Monoclinic NaCu2NiF7 from first principles

The starting structure is that of NaCu3F7 (C2/c), with the Cu on one of its sites replaced by Ni.

VASP relaxed the atoms and the lattice in PBE+U, with PBE PAW potentials (F, Na_pv, Ni_pv, Cu), a 520 eV cutoff, Gaussian smearing of 0.05 eV, U = 6.2 eV on Ni d and 4×4×4 k-points along the computed cell's own vectors. r2SCAN was run once at that geometry, with no U, from the same starting spins. The spins are collinear and spin–orbit coupling is left out, so no moment has an orbital part. An atom's moment is the part within a sphere round it, so the atoms' moments needn't add up to the cell's. In a test, such moments on V to Ni lay typically 0.2 to 0.4 μB from measured ordered moments. In a test, a search of spin orders like the one below ended with antiparallel spins for three in four known antiferromagnets, and with parallel ones for seven in eight ferromagnets.

Computing times, on virtual CPUs of a shared Intel Xeon server
Method | k-points | Work | Runs | Total CPU time
PBE+U (VASP) | 4×4×4 | 1 cell of 22 atoms, relaxed | 6 | 12 h
r2SCAN (VASP) | 4×4×4 | 1 cell of 22 atoms, fixed geometry | 1 | 6.6 h
A total includes any relaxation, mostly from another method's geometry, and further runs for band edges, spin states, other properties or references, whose cells and meshes can differ.

The PBE+U formation energy is against the pure elements, each relaxed by the same method but with no U on Ni. It includes the fitted corrections of Wang et al. (2021) that the Materials Project uses: −0.462 eV for each F and −2.541 eV for each Ni. In a test on known compounds, such values lay typically 0.05 eV per atom from measured enthalpies, and over 0.18 in one case of ten. It doesn't show whether the crystal is stable against other compounds.

Property | Method and value
Net spin moment of the 22-atom cell | PBE+U gives 0.00 μB, r2SCAN gives 0.00 μB
Formation energy | PBE+U gives −2.172 eV/atom
Volume | PBE+U gives 12.35 Å³ per atom

In PBE+U the state given has antiparallel spins that cancel, and a gap at the computed k-points. Its spins started with sizes of 3 μB on Ni and 1 μB on Cu. The crystal was first relaxed from a start with parallel spins, and two other patterns of signs were then tried at that geometry. The lower lay 22 meV per atom of Cu or Ni below the first state, so it was relaxed in its turn and is the one given. The first had parallel spins, with a net moment of 8.00 μB for this cell. An order that wasn't tried may lie lower. The relaxation kept the symmetry of the atoms and their starting spins. Any distortions of under 0.02 Å were then averaged out.

The crystal is monoclinic (C2/c). Its 22-atom cell in extended XYZ format, in Å:
22
Lattice="6.0823 -3.6973 -0.0953 6.0823 3.6973 -0.0953 -3.6499 0 6.096" pbc="T T T"
F 5.17 -2.913 1.429
F 3.345 2.913 4.477
F 3.818 -0.254 0.544
F 6.522 -0.254 2.313
F 4.697 0.254 5.361
F 1.993 0.254 3.592
F 7.439 2.336 0.93
F 2.901 2.336 1.927
F 1.245 2.125 5.965
F 5.445 2.125 2.988
F 7.27 -2.125 -0.06
F 3.07 -2.125 2.917
F 5.614 -2.336 3.978
F 1.076 -2.336 4.975
Na 6.082 0 -0.095
Na 4.257 0 2.953
Ni -1.825 0 3.048
Ni 0 0 0
Cu 1.216 -1.849 3
Cu 3.041 1.849 -0.048
Cu 1.216 1.849 3
Cu 3.041 -1.849 -0.048

Spin moments in μB, in the same order of atoms:
PBE+U: 0.00 0.00 0.07 −0.07 0.07 −0.07 −0.01 0.01 0.04 −0.04 0.04 −0.04 0.01 −0.01 0.00 0.00 1.82 −1.82 −0.70 0.70 −0.66 0.66
r2SCAN: 0.00 0.00 0.06 −0.06 0.06 −0.06 −0.02 0.02 0.02 −0.02 0.02 −0.02 0.02 −0.02 0.00 0.00 1.73 −1.73 −0.76 0.76 −0.74 0.74